Ir2Ni6TaSi3 (Pm)

Ir2Ni6TaSi3 was derived from Pt2Ni6GeSi3 (Pm; itself made from Ni2Si by substitution) by replacing Pt by Ir, then replacing Ge by Ta.

The geometry is from r2SCAN (our DFT code, 500 eV cutoff) under symmetry constraints. Values from PBEsol (our DFT code) and the machine-learned potential PET-OMat-S follow a separate relaxation.

Computing times, on virtual CPUs of a shared Intel Xeon (Granite Rapids) server
Method | k-points | One run
r2SCAN (our DFT code) | 6×8×4 | 3 min on 6 CPUs
r2SCAN (VASP) | 6×8×4 | not given
PBEsol (our DFT code) | 6×8×4 | 2.4 min on 2 CPUs
r2SCAN (our DFT code, second run) | 6×8×4 | 2.3 min on 4 CPUs
PET-OMat-S | n/a | under 1 s on 1 CPU
One run is the wall time to compute the 12-atom cell from scratch, at fixed geometry with those k-points, plus any analysis of its bands, orbitals and charges, which differs between methods.

The properties listed below are for a state with no moment on Ni. The density of states is a broadened average over interpolated bands, and can be 20% or more from the value at the Fermi level itself.

The crystal is monoclinic (Pm). Its primitive cell in POSCAR format:
Ir2Ni6TaSi3
1.0
5.2015 0 0.1058
0 -3.7461 0
-0.148 0 -7.4154
Si Ni Ta Ir
3 6 1 2
Direct
0.6595 0.5 0.6067
0.7863 0 0.1137
0.222 0.5 0.892
0.4536 0 0.7228
0.5671 0.5 0.2503
0.0703 0.5 0.1957
0.3476 0 0.0579
0.6522 0.5 0.929
0.1452 0.5 0.5815
0.3141 0 0.3909
0.9612 0 0.8148
0.8209 0 0.4446

At 0 K, PET-OMat-S finds no imaginary vibration in a supercell of 48 atoms.

Formation energy (eV/atom): r2SCAN gives −0.451, PBEsol gives −0.505, PET-OMat-S gives −0.452
Volume per atom (Å³): r2SCAN gives 12.04, PBEsol gives 11.95, PET-OMat-S gives 12.35
Bulk modulus (GPa): PET-OMat-S gives 212
Density of states within 0.4 eV of E_F (states/eV per atom): r2SCAN gives 0.47, PBEsol gives 0.50

It has no band gap in r2SCAN.